V2NbTa2C5 (Cm)

The starting structure is that of TaC (Fm-3m), with 1/5 of the Ta replaced by Nb and 2/5 of the Ta replaced by V in one ordered arrangement.

The geometry is from PBE (GPAW, 500 eV cutoff) under symmetry constraints. Values from the machine-learned potential PET-MAD-S 1.6 follow a separate relaxation.

Computing times, on virtual CPUs of a shared server
Method | k-points | One run
PBE (GPAW) | 10×10×10 | 5 min on 8 CPUs
PET-MAD-S 1.6 | n/a | under 1 s on 1 CPU
One run is the wall time to compute the 10-atom cell from scratch, at fixed geometry with those k-points, plus any analysis of its bands, orbitals and charges, which differs between methods.

The density of states is a broadened average over interpolated bands, and can be 20% or more from the value at the Fermi level itself. The formation energy's elemental references include diamond-cubic C. The k-mesh alone can make changes of about 3% in the density of states, so its trend here is hardly resolved.

The crystal is monoclinic (Cm). Its primitive cell in extended XYZ format, in Å:
10
Lattice="0 -3.0937 0 5.1374 1.5469 0.0007 1.4035 1.5469 6.597" pbc="T T T"
C 0.889 0 2.035
C 5.645 0 4.571
C 3.747 0 0.701
C 3.271 1.547 3.301
C 2.797 0 5.885
V 4.76 0 2.65
V 1.773 0 3.922
Nb 2.348 -1.547 1.424
Ta 0.01 0 0.011
Ta 4.194 1.547 5.189

Property | PBE | PET-MAD-S 1.6
Formation energy (eV/atom) | −0.552 | −0.655
Volume per atom (Å³) | 10.48 | 10.36
Bulk modulus (GPa) | n/a | 218
Density of states at E_F (states/eV per atom) | 0.37 | n/a

It has no band gap in PBE.

At 0 K, PET-MAD-S 1.6 finds it unstable, with imaginary vibration in a supercell of 40 atoms (down to 56i cm⁻¹).